Relaxed structures: In3AlGaAs5

Films of In3AlGaAs5 with (010) faces were cut to different thicknesses. Each has the bulk's composition, and bare surfaces. Indices refer to the conventional cell of the ordered crystal (Cm). The in-plane lattice was held at the bulk's, and all atoms relaxed.

The (010) surface of In3AlGaAs5 (Cm), 4.2 Å film, relaxed in PBEsol:
20
Lattice="20.8883 0 0 -0.0026 5.9191 0 0 0 15.0907" pbc="T T F"
As 2.151 3.065 6.05
As 18.734 3.053 6.061
As 6.472 3.266 6.285
As 14.415 3.268 6.296
As 10.441 3.276 6.511
In -0.002 4.17 7.032
In 4.2 4.213 7.196
In 16.687 4.218 7.194
Ga 8.393 4.237 7.427
Al 12.489 4.228 7.451
Al 2.046 1.268 7.64
Ga 18.839 1.277 7.664
In 6.244 1.259 7.896
In 14.646 1.254 7.895
In 10.444 1.21 8.059
As -0.002 0.316 8.58
As 3.972 0.308 8.795
As 16.917 0.307 8.806
As 8.291 0.094 9.03
As 12.596 0.106 9.041

The (010) surface of In3AlGaAs5 (Cm), 6.3 Å film, relaxed in PBEsol:
30
Lattice="20.8883 0 0 -0.0026 5.9191 0 0 0 17.1815" pbc="T T F"
As 6.461 2.998 6.198
As 10.439 3.036 6.246
As 14.432 2.992 6.195
As 2.121 2.806 6.327
As 18.757 2.793 6.317
In 4.25 4.226 6.864
Ga 8.427 4.211 6.931
Al 12.462 4.201 6.943
In 16.637 4.236 6.85
In 20.88 4.213 6.882
As 8.367 0.092 8.591
As 12.533 0.091 8.591
As 4.091 0.304 8.591
As 16.791 0.304 8.591
As 20.884 0.327 8.591
In 10.45 1.743 8.591
Al 2.06 1.763 8.591
In 6.308 1.778 8.591
In 14.58 1.791 8.591
Ga 18.825 1.767 8.591
Al 12.462 4.201 10.239
In 4.25 4.226 10.317
Ga 8.427 4.211 10.251
In 16.637 4.236 10.331
In 20.88 4.213 10.299
As 2.121 2.806 10.855
As 18.757 2.793 10.864
As 10.439 3.036 10.935
As 6.461 2.998 10.984
As 14.432 2.992 10.986

The (010) surface of In3AlGaAs5 (Cm), 8.4 Å film, relaxed in PBEsol:
40
Lattice="20.8883 0 0 -0.0026 5.9191 0 0 0 19.2722" pbc="T T F"
As 2.131 2.808 6.208
As 18.746 2.792 6.222
As 6.495 3.021 6.201
As 14.398 3.013 6.211
As 10.442 3.05 6.338
In 20.881 4.13 6.917
In 4.25 4.146 6.95
In 16.635 4.153 6.953
Ga 8.429 4.165 7.125
Al 12.462 4.151 7.151
Al 2.057 1.644 8.367
Ga 18.829 1.629 8.384
As 0.002 0.254 8.53
In 6.297 1.65 8.46
In 14.594 1.659 8.474
As 4.07 0.23 8.598
As 16.81 0.225 8.617
In 10.444 1.63 8.568
As 8.355 0.02 8.78
As 12.538 0.022 8.795
As 2.093 2.982 10.478
As 18.798 2.98 10.492
As 6.365 3.185 10.656
As 10.445 3.214 10.742
As 14.513 3.189 10.674
In -0.002 4.589 10.704
In 4.148 4.618 10.799
In 16.74 4.609 10.812
Ga 8.384 4.588 10.888
Al 12.5 4.604 10.906
Al 2.019 1.191 12.121
Ga 18.874 1.205 12.148
In 6.192 1.194 12.32
In 14.695 1.187 12.322
In 10.438 1.171 12.355
As -0.001 0.091 12.934
As 3.955 0.054 13.061
As 16.94 0.061 13.071
As 8.3 5.751 13.051
As 12.573 5.768 13.064
